Relaxed structures: C26H26Br2N2S3

In C26H26Br2N2S3, every Br atom was replaced by F, Cl or I. Each began in the structure of C26H26Br2N2S3, and the atoms and the lattice relaxed within its symmetry.

C26H26F2N2S3 (P-1), relaxed in rVV10:
{"group": "P-1", "cell": {"a": 8.534, "b": 12.626, "c": 12.835, "alpha": 110.16, "beta": 103.74, "gamma": 96.52}, "sites": [["C", "2i", 0.0065, 0.6556, 0.3737], ["C", "2i", 0.0602, 0.1689, 0.4859], ["C", "2i", 0.0738, 0.2382, 0.0949], ["C", "2i", 0.0825, 0.2591, 0.6048], ["C", "2i", 0.1544, 0.9928, 0.3659], ["C", "2i", 0.1592, 0.0679, 0.9591], ["C", "2i", 0.1713, 0.1584, 0.0753], ["C", "2i", 0.1818, 0.0882, 0.4853], ["C", "2i", 0.1875, 0.3585, 0.8096], ["C", "2i", 0.1934, 0.2689, 0.7115], ["C", "2i", 0.2675, 0.9076, 0.3705], ["C", "2i", 0.2763, 0.2633, 0.2795], ["C", "2i", 0.2835, 0.4806, 0.0214], ["C", "2i", 0.2872, 0.1746, 0.1829], ["C", "2i", 0.2875, 0.3899, 0.9266], ["C", "2i", 0.3025, 0.9912, 0.8029], ["C", "2i", 0.3147, 0.084, 0.9206], ["C", "2i", 0.3583, 0.3867, 0.4902], ["C", "2i", 0.3618, 0.6085, 0.2278], ["C", "2i", 0.3741, 0.2986, 0.3981], ["C", "2i", 0.3804, 0.5117, 0.14], ["C", "2i", 0.4199, 0.5161, 0.6976], ["C", "2i", 0.4425, 0.0205, 0.7551], ["C", "2i", 0.4425, 0.6419, 0.3467], ["C", "2i", 0.4475, 0.4183, 0.6107], ["C", "2i", 0.4963, 0.449, 0.1794], ["F", "2i", 0.0509, 0.7516, 0.9868], ["F", "2i", 0.1246, 0.64, 0.455], ["H", "2i", 0.0249, 0.945, 0.3313], ["H", "2i", 0.0511, 0.0688, 0.8928], ["H", "2i", 0.0672, 0.883, 0.5483], ["H", "2i", 0.0712, 0.2113, 0.4252], ["H", "2i", 0.1368, 0.9818, 0.963], ["H", "2i", 0.1719, 0.0479, 0.5479], ["H", "2i", 0.1743, 0.0322, 0.3043], ["H", "2i", 0.183, 0.9813, 0.7404], ["H", "2i", 0.1982, 0.537, 0.0092], ["H", "2i", 0.2414, 0.8622, 0.4259], ["H", "2i", 0.2499, 0.8421, 0.2836], ["H", "2i", 0.2689, 0.4391, 0.4744], ["H", "2i", 0.2774, 0.6596, 0.2017], ["H", "2i", 0.2805, 0.2132, 0.7176], ["H", "2i", 0.3017, 0.9069, 0.8106], ["H", "2i", 0.3092, 0.1396, 0.517], ["H", "2i", 0.3363, 0.1699, 0.9169], ["H", "2i", 0.3761, 0.3362, 0.9383], ["H", "2i", 0.3785, 0.1219, 0.1898], ["H", "2i", 0.3983, 0.952, 0.4062], ["H", "2i", 0.4174, 0.718, 0.4075], ["H", "2i", 0.424, 0.0843, 0.9872], ["H", "2i", 0.4348, 0.0982, 0.7354], ["H", "2i", 0.4358, 0.9613, 0.1814], ["H", "2i", 0.4396, 0.9499, 0.6747], ["H", "2i", 0.4669, 0.2477, 0.4112], ["N", "2i", 0.3152, 0.5834, 0.6748], ["N", "2i", 0.4593, 0.6438, 0.8882], ["S", "2i", 0.0381, 0.4344, 0.7716], ["S", "2i", 0.1163, 0.3311, 0.2394], ["S", "2i", 0.3245, 0.6805, 0.8004]]}

C26H26I2N2S3 (P-1), relaxed in rVV10:
{"group": "P-1", "cell": {"a": 8.614, "b": 12.994, "c": 13.226, "alpha": 113.26, "beta": 102.92, "gamma": 98.38}, "sites": [["C", "2i", 0.0171, 0.3265, 0.6227], ["C", "2i", 0.0823, 0.2311, 0.0929], ["C", "2i", 0.0887, 0.1502, 0.4865], ["C", "2i", 0.1035, 0.2423, 0.6044], ["C", "2i", 0.1661, 0.0564, 0.9606], ["C", "2i", 0.1775, 0.1523, 0.0752], ["C", "2i", 0.1867, 0.9797, 0.3655], ["C", "2i", 0.1995, 0.347, 0.8091], ["C", "2i", 0.2063, 0.2553, 0.7113], ["C", "2i", 0.2112, 0.0758, 0.4861], ["C", "2i", 0.2774, 0.263, 0.2798], ["C", "2i", 0.2882, 0.1726, 0.1828], ["C", "2i", 0.2885, 0.4698, 0.0227], ["C", "2i", 0.2913, 0.9794, 0.7972], ["C", "2i", 0.292, 0.8954, 0.3699], ["C", "2i", 0.2946, 0.3807, 0.9259], ["C", "2i", 0.3147, 0.0754, 0.9175], ["C", "2i", 0.3592, 0.3882, 0.4924], ["C", "2i", 0.3629, 0.5975, 0.2311], ["C", "2i", 0.3719, 0.2997, 0.398], ["C", "2i", 0.3826, 0.5029, 0.1405], ["C", "2i", 0.4221, 0.52, 0.7018], ["C", "2i", 0.4275, 0.0048, 0.7466], ["C", "2i", 0.4448, 0.6341, 0.3488], ["C", "2i", 0.447, 0.4225, 0.6121], ["C", "2i", 0.4975, 0.4444, 0.1763], ["H", "2i", 0.0381, 0.9069, 0.5524], ["H", "2i", 0.0528, 0.0454, 0.8947], ["H", "2i", 0.0556, 0.931, 0.325], ["H", "2i", 0.1019, 0.1913, 0.4292], ["H", "2i", 0.1532, 0.9741, 0.9679], ["H", "2i", 0.1706, 0.9689, 0.7387], ["H", "2i", 0.1989, 0.0357, 0.5445], ["H", "2i", 0.2035, 0.5227, 0.0128], ["H", "2i", 0.216, 0.0189, 0.3094], ["H", "2i", 0.2572, 0.8513, 0.4207], ["H", "2i", 0.2727, 0.4386, 0.4783], ["H", "2i", 0.2756, 0.8279, 0.2829], ["H", "2i", 0.2767, 0.6444, 0.2086], ["H", "2i", 0.2851, 0.8957, 0.8009], ["H", "2i", 0.2884, 0.2006, 0.7183], ["H", "2i", 0.3334, 0.1602, 0.9158], ["H", "2i", 0.3384, 0.1317, 0.5222], ["H", "2i", 0.3754, 0.121, 0.1896], ["H", "2i", 0.381, 0.3293, 0.9356], ["H", "2i", 0.4124, 0.9328, 0.6623], ["H", "2i", 0.4218, 0.7099, 0.4117], ["H", "2i", 0.4239, 0.9405, 0.4095], ["H", "2i", 0.427, 0.0834, 0.7338], ["H", "2i", 0.4285, 0.0803, 0.9796], ["H", "2i", 0.4493, 0.9795, 0.195], ["H", "2i", 0.4596, 0.2489, 0.4089], ["I", "2i", 0.1056, 0.7613, 0.0337], ["I", "2i", 0.1351, 0.6446, 0.5059], ["N", "2i", 0.322, 0.5863, 0.6841], ["N", "2i", 0.4578, 0.646, 0.8944], ["S", "2i", 0.0587, 0.4191, 0.7681], ["S", "2i", 0.1244, 0.3269, 0.2377], ["S", "2i", 0.328, 0.6815, 0.8118]]}
